Crystal record: Ti7Ru (I4/mmm)

This crystal was modelled from Nb7Ru (I4/mmm) by replacing Nb by Ti.

r2SCAN: meta-GGA DFT (our DFT code), gave the structure
HSE06: hybrid DFT (our DFT code), relaxed for itself
PBEsol: plane-wave DFT (our DFT code), relaxed for itself
PET-OMat-S: machine-learned potential, relaxed for itself

Computing times, on virtual CPUs of a shared AMD EPYC server
Method | k-points | One run
r2SCAN (our DFT code) | 9×9×9 | 65 s on 1 CPU
PBEsol (our DFT code) | 9×9×9 | 36 s on 1 CPU
r2SCAN-L (VASP) | 9×9×9 | not given
r2SCAN+SOC (our DFT code) | 9×9×9 | 78 s on 2 CPUs
HISS (our DFT code) | 7×7×7 | 48 s on 6 CPUs
HSE06 (our DFT code) | 7×7×7 | 44 s on 6 CPUs
PET-OMat-S | n/a | under 1 s on 1 CPU
One run is the wall time to compute the 8-atom cell from scratch, at fixed geometry with those k-points, plus any analysis of its bands, orbitals and charges, which differs between methods.

A machine-learned potential finds that this structure, once disturbed, distorts and gains at least 12 meV per atom. r2SCAN: This metal's shear constants change too much with the k-mesh or smearing to give. HSE06 tends to make a metal's bands too wide and its moments too large, so a GGA is often nearer to measurement. The density of states is a broadened average over interpolated bands, and can be 20% or more from the value at the Fermi level itself.

Property | r2SCAN | HSE06 | PBEsol | PET-OMat-S
Formation energy (eV/atom) | −0.126 | −0.107 | −0.128 | −0.128
Volume per atom (Å³) | 16.35 | 16.30 | 15.83 | 16.46
Bulk modulus (GPa) | 131 | n/a | 133 | n/a
Density of states at E_F (states/eV per atom) | 1.57 | 1.13 | 1.70 | n/a
Shear modulus (GPa) | n/a | n/a | 33 | n/a
Debye temperature from elasticity (K) | n/a | n/a | 323 | n/a

It has no band gap in r2SCAN, and the states at the Fermi level are mainly Ti d. It has none in HISS or HSE06 either. The tight-binding model GFN1-xTB has no result, as it relaxes the crystal to another structure.

At 0 K, PBEsol finds no imaginary vibration at the zone centre, though HSE06 finds it unstable against strain.

The crystal is tetragonal (I4/mmm). Its primitive cell in POSCAR format:
Ti7Ru
1.0
0 -4.4948 0
-4.4948 0 0
2.2474 -2.2474 -6.4761
Ti Ru
7 1
Direct
0 0 0
0.2434 0.7566 0.5133
0.7566 0.2434 0.4867
0.6134 0.8866 0.7731
0.3866 0.1134 0.2269
0.1134 0.3866 0.7731
0.8866 0.6134 0.2269
0.5 0.5 0